Computed properties of Na4BiSb3Se8 (R-3m)

This crystal was modelled from NaBiSe2 (R-3m) by rearranging the Na and Bi atoms into a pattern of space group Fd-3m, then replacing 75% of the Bi by Sb in an ordered pattern.

We optimised the atoms and lattice with plane-wave PBE in GPAW, keeping the symmetry. We then ran TPSS (VASP) on the result. For comparison we relaxed it with the machine-learned potential MACE-MPA-0.

Computing times, on virtual CPUs of a shared server
Method | k-points | One run
PBE (GPAW) | 4×4×4 | 3.4 min on 4 CPUs
TPSS (VASP) | 4×4×4 | not given
MACE-MPA-0 | n/a | under 1 s on 1 CPU
One run is the wall time to compute the 16-atom cell from scratch, at fixed geometry with those k-points, plus any analysis of its bands, orbitals and charges, which differs between methods.

Spin-orbit coupling is left out of the properties listed below, though the crystal holds Bi.

The crystal is trigonal (R-3m). Its primitive cell in extended XYZ format, in Å:
16
Lattice="4.1656 7.3169 -0.0698 8.4185 0.0504 -0.1426 4.0774 2.4565 -6.9931" pbc="T T T"
Na 4.121 4.887 -3.531
Na 8.331 4.912 -3.603
Na 2.039 1.228 -3.497
Na 2.083 3.658 -0.035
Bi 6.248 1.253 -3.568
Se 12.433 7.403 -5.47
Se 8.347 7.379 -5.4
Se 10.411 3.709 -5.484
Se 6.203 3.613 -5.364
Se 4.228 2.421 -1.736
Se 8.314 2.445 -1.805
Se 6.25 6.114 -1.721
Se 10.458 6.211 -1.841
Sb 0 0 0
Sb 4.209 0.025 -0.071
Sb 6.292 3.684 -0.106

Na has 6 Se at 3.00 to 3.05 Å; Bi has 6 Se at 2.97 Å; Sb has 6 Se at 2.92 Å.

At 0 K, MACE-MPA-0 finds a vibration that is very soft or unstable.

Property | Method and value
Band gap (eV) | PBE gives 0.95, TPSS gives 1.03
Formation energy (eV/atom) | PBE gives −0.658, MACE-MPA-0 gives −0.667
Volume per atom (Å³) | PBE gives 26.57, MACE-MPA-0 gives 26.71
Bulk modulus (GPa) | MACE-MPA-0 gives 35

In PBE the gap is indirect; the valence edge is mainly Se p.